Relaxed structures: YCo2Si

Superlattices of YCo2Si and YCo2Ge were built with (001) interfaces. Each has n planes of Si and then n of Ge, and n was varied. Indices refer to the conventional cell of the ordered crystal (Cmcm). Each stands free: its atoms and lattice relaxed, so the two kinds of layer share one in-plane lattice. The two pure crystals are given unstrained, in the same structure.

YCo2Si (Cmcm), relaxed in r2SCAN:
{"group": "Cmcm", "cell": {"a": 3.9, "b": 16.333, "c": 3.809}, "sites": [["Co", "4c", 0, 0.2494, 0.75], ["Co", "4c", 0, 0.4656, 0.25], ["Si", "4c", 0, 0.3234, 0.25], ["Y", "4c", 0, 0.1003, 0.25]]}

Y2Co4SiGe (Amm2), 1 + 1 superlattice, spin-polarized, relaxed in r2SCAN (doubtful):
{"group": "Amm2", "cell": {"a": 3.843, "b": 3.91, "c": 16.773}, "sites": [["Co", "2a", 0, 0, 0.2459], ["Co", "2a", 0, 0, 0.5352], ["Co", "2b", 0.5, 0, 0.469], ["Co", "2b", 0.5, 0, 0.7474], ["Ge", "2b", 0.5, 0, 0.324], ["Si", "2a", 0, 0, 0.677], ["Y", "2a", 0, 0, 0.9002], ["Y", "2b", 0.5, 0, 0.1014]]}

Y2Co4SiGe (C2/m), 2 + 2 superlattice, spin-polarized, relaxed in r2SCAN (doubtful):
{"group": "C2/m", "cell": {"a": 16.736, "b": 3.915, "c": 7.693, "beta": 90.0}, "sites": [["Co", "4i", 0.0302, 0.5, 0.3721], ["Co", "4i", 0.0359, 0.5, 0.8781], ["Co", "4i", 0.2479, 0, 0.8779], ["Co", "4i", 0.2494, 0.5, 0.6285], ["Ge", "4i", 0.1748, 0.5, 0.3743], ["Si", "4i", 0.1783, 0.5, 0.8763], ["Y", "4i", 0.1008, 0, 0.1223], ["Y", "4i", 0.101, 0, 0.6282]]}

YCo2Ge (Cmcm), spin-polarized, relaxed in r2SCAN (doubtful):
{"group": "Cmcm", "cell": {"a": 3.924, "b": 17.009, "c": 3.865}, "sites": [["Co", "4c", 0, 0.2492, 0.25], ["Co", "4c", 0, 0.4681, 0.75], ["Ge", "4c", 0, 0.3248, 0.75], ["Y", "4c", 0, 0.0997, 0.75]]}
